Crystal record: SrAu3 (R-3m)

This crystal was built from SrCu3 (R-3m) by replacing Cu by Au.

How was it computed?
The geometry is from r2SCAN (our DFT code, 500 eV cutoff) under symmetry constraints. Single-point runs followed with RPA@r2SCAN (VASP). Values from the hybrid HSE06 (our DFT code) and PBEsol (our DFT code) follow a separate relaxation.

Computing times, on virtual CPUs of a shared AMD EPYC server
Method | k-points | One run
r2SCAN (our DFT code) | 10×10×10 | 55 s on 1 CPU
r2SCAN (VASP) | 10×10×10 | not given
PBEsol (our DFT code) | 10×10×10 | 30 s on 1 CPU
v2-sregTM (VASP) | 10×10×10 | not given
r2SCAN (our DFT code, second run) | 10×10×10 | 26 s on 1 CPU
HSE06 (our DFT code) | 8×8×8 | 50 s on 6 CPUs
HSE12s (our DFT code) | 8×8×8 | 63 s on 6 CPUs
RPA@r2SCAN (VASP) | n/a | not given
One run is the wall time to compute the 4-atom cell from scratch, at fixed geometry with those k-points, plus any analysis of its bands, orbitals and charges, which differs between methods. The RPA's time for a cell covers about twenty starts of its program, on the primitive cell and several k-meshes, which count as one run.

The RPA's numerical error is about 5 meV per atom in a crystal with a clear gap and 15 in one without, or at times three times that, so it doesn't resolve smaller differences. The Fermi velocity is from interpolated bands, which at times puts it 10 to 20% too low. HSE06 tends to make a metal's bands too wide and its moments too large, so a GGA is often nearer to measurement. The density of states is a broadened average over interpolated bands, and can be 20% or more from the value at the Fermi level itself.

Where are the atoms?
data_SrAu3
_symmetry_space_group_name_H-M 'R-3m'
_symmetry_Int_Tables_number 166
_cell_length_a 4.693
_cell_length_b 4.693
_cell_length_c 15.191
_cell_angle_alpha 90
_cell_angle_beta 90
_cell_angle_gamma 120
loop_
_atom_site_label
_atom_site_fract_x
_atom_site_fract_y
_atom_site_fract_z
Au1 0 0 0.5
Au2 0 0 0.2098
Sr1 0 0 0

What does the calculation predict?
Formation energy (eV/atom): r2SCAN gives −0.578, HSE06 gives −0.504, PBEsol gives −0.488, RPA@r2SCAN gives −0.480
Volume per atom (Å³): r2SCAN gives 24.14, HSE06 gives 24.57, PBEsol gives 23.45
Density of states at E_F (states/eV per atom): r2SCAN gives 0.28, HSE06 gives 0.27, PBEsol gives 0.33
Highest phonon at Γ (cm⁻¹): PBEsol gives 142
Mean Fermi velocity (10⁵ m/s): r2SCAN gives 8.2, HSE06 gives 9.1, PBEsol gives 7.8

It has no band gap in r2SCAN. It has none in HSE06 or HSE12s either.

What is known of its stability?
At 0 K, PBEsol finds no imaginary vibration at the zone centre, though the machine-learned potential PET-OMat-S finds a vibration that is very soft or unstable.